Monoclinic Ca2Mg2SiGe5 from first principles

This crystal was built from Mg2C3 (Pnnm) by replacing 50% of the Mg by Ca in an ordered pattern, then replacing C by Si, then replacing 83.3% of the Si by Ge in an ordered pattern.

r2SCAN: meta-GGA DFT (our DFT code), gave the structure
PBEsol: plane-wave DFT (our DFT code), relaxed for itself
PET-OMAD-S: machine-learned potential, relaxed for itself

Computing times, on virtual CPUs of a shared Intel Xeon server
Method | k-points | One run
r2SCAN (our DFT code) | 4×5×8 | 3.6 min on 1 CPU
PBEsol (our DFT code) | 4×5×8 | 2.7 min on 1 CPU
OFR2 (VASP) | 4×5×8 | not given
r2SCAN+D3(BJ) (our DFT code) | 4×5×8 | 2 min on 1 CPU
HSE06 (VASP) | 2×3×4 | not given
PET-OMAD-S | n/a | under 1 s on 1 CPU
One run is the wall time to compute the 10-atom cell from scratch, at fixed geometry with those k-points, plus any analysis of its bands, orbitals and charges, which differs between methods.

The density of states is a broadened average over interpolated bands, and can be 20% or more from the value at the Fermi level itself.

data_Ca2Mg2SiGe5
_symmetry_space_group_name_H-M 'Pm'
_symmetry_Int_Tables_number 6
_cell_length_a 6.831
_cell_length_b 4.259
_cell_length_c 8.238
_cell_angle_alpha 90
_cell_angle_beta 90.4
_cell_angle_gamma 90
loop_
_atom_site_label
_atom_site_fract_x
_atom_site_fract_y
_atom_site_fract_z
Ge1 0.869 0 0.8551
Si1 0.3718 0.5 0.6393
Ge2 0.1648 0 0.6678
Ge3 0.9722 0 0.144
Ge4 0.4763 0.5 0.3626
Ge5 0.6473 0.5 0.8325
Ca1 0.7482 0 0.4888
Mg1 0.2585 0 0.3491
Mg2 0.7526 0.5 0.1512
Ca2 0.2393 0.5 0.0096

Property | Method and value
Formation energy (eV/atom) | r2SCAN gives −0.238, PBEsol gives −0.210, PET-OMAD-S gives −0.230
Volume per atom (Å³) | r2SCAN gives 23.97, PBEsol gives 23.68, PET-OMAD-S gives 23.61
Bulk modulus (GPa) | PET-OMAD-S gives 47
Density of states within 0.4 eV of E_F (states/eV per atom) | r2SCAN gives 0.19, PBEsol gives 0.28

It has no band gap in r2SCAN.

At 0 K, r2SCAN finds no imaginary vibration at the zone centre, though PBEsol finds a vibration that is very soft or unstable. Its r2SCAN energy of mixing from CaMgSi3 and CaMgGe3 in the Pmn21 structure is −18 meV/atom.